Crystal record: SrCaNiZn (R3m)

The starting structure is a calculated one from the Alexandria database (agm005189863).

The geometry is from r2SCAN (our DFT code, 500 eV cutoff) under symmetry constraints. Single-point runs followed with the hybrid HSE06 (our DFT code). Values from PBEsol (our DFT code) and the machine-learned potential MACE-MPA-0 follow a separate relaxation.

Computing times, on virtual CPUs of a shared AMD EPYC server
Method | k-points | One run
r2SCAN (our DFT code) | 10×10×10 | 87 s on 1 CPU
r2SCAN (VASP) | 10×10×10 | not given
PBEsol (our DFT code) | 10×10×10 | 58 s on 1 CPU
r2SCAN+rVV10 (our DFT code) | 10×10×10 | 56 s on 1 CPU
MS0 (VASP) | 10×10×10 | not given
HSE06 (our DFT code) | 10×10×10 | 87 s on 12 CPUs
HISS (our DFT code) | 10×10×10 | 87 s on 12 CPUs
MACE-MPA-0 | n/a | under 1 s on 1 CPU
One run is the wall time to compute the 4-atom cell from scratch, at fixed geometry with those k-points, plus any analysis of its bands, orbitals and charges, which differs between methods.

The properties listed below are for a state with no moment on Ni. The Fermi velocity is from interpolated bands, which at times puts it 10 to 20% too low. HSE06 tends to make a metal's bands too wide and its moments too large, so a GGA is often nearer to measurement. The density of states is a broadened average over interpolated bands, and can be 20% or more from the value at the Fermi level itself.

data_SrCaNiZn
_symmetry_space_group_name_H-M 'R3m'
_symmetry_Int_Tables_number 160
_cell_length_a 4.189
_cell_length_b 4.189
_cell_length_c 22.847
_cell_angle_alpha 90
_cell_angle_beta 90
_cell_angle_gamma 120
loop_
_atom_site_label
_atom_site_fract_x
_atom_site_fract_y
_atom_site_fract_z
Ca1 0 0 0.1738
Ni1 0 0 0.426
Zn1 0 0 0.7599
Sr1 0 0 0.0011

At 0 K, PBEsol finds no imaginary vibration at the zone centre.

Property | r2SCAN | HSE06 | PBEsol | MACE-MPA-0
Formation energy (eV/atom) | −0.162 | n/a | −0.161 | −0.198
Volume per atom (Å³) | 28.94 | n/a | 27.88 | 29.51
Bulk modulus (GPa) | n/a | n/a | 27 | 26
Density of states at E_F (states/eV per atom) | 0.61 | 0.51 | 0.65 | n/a
Shear modulus (GPa) | n/a | n/a | 11 | 12
Debye temperature from elasticity (K) | n/a | n/a | 188 | 202
Highest phonon at Γ (cm⁻¹) | n/a | n/a | 216 | 191
Mean Fermi velocity (10⁵ m/s) | 4.3 | 5.4 | 4.0 | n/a

It has no band gap in r2SCAN. It has none in HSE06 or HISS either. With 13×13×13 k-points in place of 10×10×10, r2SCAN gives a mean Fermi velocity of 4.8 × 10⁵ m/s.